Relaxed structures: BAlAsSb

Films of BAlAsSb with (11-20) faces were cut to different thicknesses. Each has the bulk's composition, and bare surfaces. Indices refer to the conventional cell of the ordered crystal (P3m1). The in-plane lattice was held at the bulk's, and all atoms relaxed.

The (11-20) surface of BAlAsSb (P3m1), 3.8 Å film, relaxed in PBEsol (GPAW):
8
Lattice="6.6675 0 0 0 6.5111 0 0 0 14.8786" pbc="T T F"
Sb 4.559 0.91 5.963
As 0.761 5.59 6.896
B 6.492 0.847 7.101
Al 3.176 5.676 7.312
Al 3.176 2.42 7.567
B 6.492 4.102 7.778
As 0.761 2.334 7.983
Sb 4.559 4.166 8.915

The (11-20) surface of BAlAsSb (P3m1), 5.6 Å film, relaxed in PBEsol (GPAW):
12
Lattice="6.6675 0 0 0 6.5111 0 0 0 16.7573" pbc="T T F"
Sb 4.628 1.351 6.024
Al 3.263 5.823 6.785
As 0.764 5.564 7.09
B 6.234 0.714 7.518
Al 3.241 1.749 8.379
As 0.809 2.202 8.379
B 0.032 4.089 8.379
Sb 4.439 4.125 8.379
B 6.234 0.714 9.239
As 0.764 5.564 9.668
Al 3.263 5.823 9.972
Sb 4.628 1.351 10.733

The (11-20) surface of BAlAsSb (P3m1), 7.5 Å film, relaxed in PBEsol (GPAW):
16
Lattice="6.6675 0 0 0 6.5111 0 0 0 18.6359" pbc="T T F"
Sb 4.604 1.168 5.801
As 0.681 5.525 6.835
Al 3.143 5.842 6.909
B 6.44 0.836 7.083
Al 3.235 1.948 8.011
As 0.7 2.185 8.359
Sb 4.43 4.227 8.463
B 0.076 4.313 8.499
B 0.076 1.058 10.137
Sb 4.43 0.972 10.173
As 0.7 5.441 10.277
Al 3.235 5.203 10.625
B 6.44 4.092 11.553
Al 3.143 2.587 11.727
As 0.681 2.269 11.801
Sb 4.604 4.423 12.834
